Computed properties of Mg5TiAl2 (C222)

This crystal was modelled from Ti3Al (I4/mmm) by replacing 83.3% of the Ti by Mg in an ordered pattern.

Method
Structure relaxed by r2SCAN in our DFT code. Also run on that structure: PBEsol+SOC (VASP). Relaxed separately: PBEsol (our DFT code) and the machine-learned potential MACE-MPA-0.

Computing times, on virtual CPUs of a shared AMD EPYC server
Method | k-points | One run
r2SCAN (our DFT code) | 9×9×7 | 2.9 min on 2 CPUs
PBEsol (our DFT code) | 9×9×7 | 2.1 min on 1 CPU
PBEsol+SOC (VASP) | 9×9×7 | not given
SCAN (VASP) | 9×9×7 | not given
MACE-MPA-0 | n/a | under 1 s on 1 CPU
PBEsol+DMFT (w2dynamics) | 8×8×6 | not given
One run is the wall time to compute the 8-atom cell from scratch, at fixed geometry with those k-points, plus any analysis of its bands, orbitals and charges, which differs between methods. DMFT's k-points and times are for primitive cells, which can have fewer atoms, and one run covers its bands and all the iterations of its loop.

r2SCAN tends to overstate a metal's moments. The density of states is a broadened average over interpolated bands, and can be 20% or more from the value at the Fermi level itself. Bulk Mg5TiAl2 was computed with parallel spins. At its relaxed geometry under PBEsol, the lower of two antiparallel starts ends within 15 meV per magnetic atom, so the true order is left open. That test may not hold for r2SCAN, which finds much larger moments.

Structure
The crystal is orthorhombic, C222 (No. 21), with a = 6.110 Å, b = 8.459 Å, c = 6.125 Å. Its sites are Al 4k (1/4, 1/4, 0.268); Mg 4k (1/4, 1/4, 0.747), 2a (0, 0, 0), 2c (0, 1/2, 1/2), 2b (0, 1/2, 0); Ti 2d (0, 0, 1/2).

Properties
Property | r2SCAN | PBEsol | PBEsol+SOC | MACE-MPA-0
Formation energy (eV/atom) | 0.020 | 0.043 | n/a | 0.029
Spin moment per atom (μB) | 0.25 | 0.12 | 0.13 | n/a
Volume per atom (Å³) | 19.79 | 19.51 | n/a | 19.91
Bulk modulus (GPa) | n/a | 54 | n/a | 55
Density of states within 0.4 eV of E_F (states/eV per atom) | 0.50 | 0.68 | 0.69 | n/a
Shear modulus (GPa) | n/a | 22 | n/a | 25

It has no band gap in r2SCAN, and the states at the Fermi level are mainly Ti d and Al p. Dynamical mean-field theory (PBEsol+DMFT in w2dynamics; U = 3.7 eV and J = 0.57 eV on Ti d) describes the paramagnet at 600 K. Such results depend on U and J. The paramagnet is a Fermi liquid. It has a mass enhancement of 1.4 and unscreened d moments of up to 0.8 μB.

Stability
At 0 K, r2SCAN finds no imaginary vibration at the zone centre. Its r2SCAN energy of mixing from Ti3Al and Mg3Al in the I4/mmm structure is +47 meV/atom.